Relaxed structures: Sr3CrN3

A uniaxial stress strained Sr3CrN3 along [0001]. Positive strain is tensile. Indices refer to the conventional cell of the ordered crystal (P63/m). The atoms and the rest of the lattice relaxed, so that the only stress is the imposed one.

Sr3CrN3 (P63/m), +1% uniaxial strain along [0001], relaxed in PBE (VASP):
{"group": "P6_3/m", "cell": {"a": 7.795, "c": 5.305}, "sites": [["Cr", "2c", "1/3", "2/3", 0.25], ["N", "6h", 0.1215, 0.4364, 0.25], ["Sr", "6h", 0.0848, 0.3581, 0.75]]}

Sr3CrN3 (P63/m), +2% uniaxial strain along [0001], relaxed in PBE (VASP):
{"group": "P6_3/m", "cell": {"a": 7.767, "c": 5.357}, "sites": [["Cr", "2c", "1/3", "2/3", 0.25], ["N", "6h", 0.1207, 0.4354, 0.25], ["Sr", "6h", 0.0858, 0.3579, 0.75]]}

Sr3CrN3 (P63/m), +3% uniaxial strain along [0001], relaxed in PBE (VASP):
{"group": "P6_3/m", "cell": {"a": 7.742, "c": 5.41}, "sites": [["Cr", "2c", "1/3", "2/3", 0.25], ["N", "6h", 0.12, 0.4346, 0.25], ["Sr", "6h", 0.0866, 0.3577, 0.75]]}

Sr3CrN3 (P63/m), +3% uniaxial strain along [0001], other dimensions held, relaxed in PBE (VASP):
{"group": "P6_3/m", "cell": {"a": 7.827, "c": 5.41}, "sites": [["Cr", "2c", "1/3", "2/3", 0.25], ["N", "6h", 0.122, 0.4371, 0.25], ["Sr", "6h", 0.0839, 0.3586, 0.75]]}
